Crystal record: SrCu2Zn (R-3m)

This crystal was built from SrRh2Zn (R-3m) by replacing Rh by Cu.

Structure relaxed by r2SCAN in a DFT program. Relaxed separately: PBEsol.

Computing times, on virtual CPUs of a shared AMD EPYC server
Method | k-points | One run
r2SCAN | 10×10×10 | 41 s on 1 CPU
PBEsol | 10×10×10 | 22 s on 1 CPU
r2SCAN+D3(BJ)-ATM | 10×10×10 | 24 s on 1 CPU
HSE03+SOC | 8×8×8 | 58 s on 16 CPUs
One run is the wall time to compute the 4-atom cell from scratch, at fixed geometry with those k-points, plus any analysis of its bands, orbitals and charges, which differs between methods.

The plasma energy is the unscreened one, from the bands' slopes on the Fermi surface, which was sampled on a fine grid of its own, and not on the k-mesh. It is not the plasmon's energy, which is shifted by transitions between bands. Among metals that have been measured, Drude fits to optical data mostly come within 10% of such values for simple and noble metals. They are up to about 40% lower for transition metals and their compounds, and lower still for strongly correlated ones. The mean over directions is a root mean square, and can be far from the value in any one direction: here the values in the basal plane and along c differ by a factor of up to 2.0. The resistivity is only the part that phonons cause in a perfect, ordered crystal, by the Boltzmann equation with harmonic phonons and no thermal expansion. In tests, half of 74 compounds measured 1.1 to 2 times r2SCAN's value, or 1.2 to 2.1 times PBEsol's, in part from their defects. A quarter measured more, carbides often several times as much, and a few about a third less than was computed. The mean over directions is the inverse of the mean conductivity, and is near a polycrystal's value.

Property | Method and value
Formation energy (eV/atom) | r2SCAN gives −0.163, PBEsol gives −0.133
Volume per atom (Å³) | r2SCAN gives 20.59, PBEsol gives 20.05
Resistivity from phonons at 300 K (mean over directions), in μΩ cm | r2SCAN gives 10.7, PBEsol gives 9.8
Drude plasma energy (mean over directions), in eV | r2SCAN gives 6.16, PBEsol gives 6.11

It has no band gap in r2SCAN. It has none in HSE03+SOC either.

At 0 K, r2SCAN finds no imaginary vibration in a supercell of 256 atoms.

The crystal is trigonal (R-3m). Its primitive cell in extended XYZ format, in Å:
4
Lattice="-4.2534 0 0 2.1267 -3.6836 0 2.1267 1.2279 5.2561" pbc="T T T"
Zn 2.127 -1.228 2.628
Sr 0 0 0
Cu 0 0 2.972
Cu 0 -2.456 2.284